Relaxed structures: MgF2

In MgF2, one F atom in 16 was replaced by H, O or S. All runs used one cell of 24 atoms, in which the atoms and the lattice relaxed.

H substituting for F in MgF2 (P42/mnm), 1 in 16, relaxed in PBEsol:
{"group": "Imm2", "cell": {"a": 6.563, "b": 12.242, "c": 6.543}, "sites": [["F", "2a", 0, 0, 0.303], ["F", "2b", 0, 0.5, 0.3035], ["F", "2b", 0, 0.5, 0.6966], ["F", "4d", 0, 0.249, 0.304], ["F", "4d", 0, 0.2505, 0.6971], ["F", "8e", 0.1966, 0.1248, 0.9979], ["F", "8e", 0.1967, 0.3751, 0.0017], ["H", "2a", 0, 0, 0.6949], ["Mg", "2a", 0, 0, 0.9965], ["Mg", "2b", 0, 0.5, 0.0002], ["Mg", "4d", 0, 0.124, 0.5024], ["Mg", "4d", 0, 0.2499, 0.0006], ["Mg", "4d", 0, 0.3749, 0.4993]]}

O substituting for F in MgF2 (P42/mnm), 1 in 16, spin-polarized, relaxed in PBEsol:
{"group": "Imm2", "cell": {"a": 6.568, "b": 12.263, "c": 6.599}, "sites": [["F", "2a", 0, 0, 0.3016], ["F", "2b", 0, 0.5, 0.3026], ["F", "2b", 0, 0.5, 0.6961], ["F", "4d", 0, 0.2509, 0.3021], ["F", "4d", 0, 0.2513, 0.696], ["F", "8e", 0.1965, 0.3755, 0.0004], ["F", "8e", 0.1974, 0.1256, 0.0022], ["Mg", "2a", 0, 0, 0.0053], ["Mg", "2b", 0, 0.5, 0.9986], ["Mg", "4d", 0, 0.1264, 0.4971], ["Mg", "4d", 0, 0.2498, 0.9984], ["Mg", "4d", 0, 0.3753, 0.4997], ["O", "2a", 0, 0, 0.6991]]}

S substituting for F in MgF2 (P42/mnm), 1 in 16, spin-polarized, relaxed in PBEsol:
{"group": "Imm2", "cell": {"a": 6.557, "b": 12.426, "c": 6.906}, "sites": [["F", "2a", 0, 0, 0.3167], ["F", "2b", 0, 0.5, 0.302], ["F", "2b", 0, 0.5, 0.6924], ["F", "4d", 0, 0.2528, 0.6879], ["F", "4d", 0, 0.2613, 0.297], ["F", "8e", 0.1939, 0.373, 0.9835], ["F", "8e", 0.1972, 0.1277, 0.0252], ["Mg", "2a", 0, 0, 0.0484], ["Mg", "2b", 0, 0.5, 0.9922], ["Mg", "4d", 0, 0.1388, 0.4758], ["Mg", "4d", 0, 0.2489, 0.9868], ["Mg", "4d", 0, 0.3779, 0.5019], ["S", "2a", 0, 0, 0.7147]]}
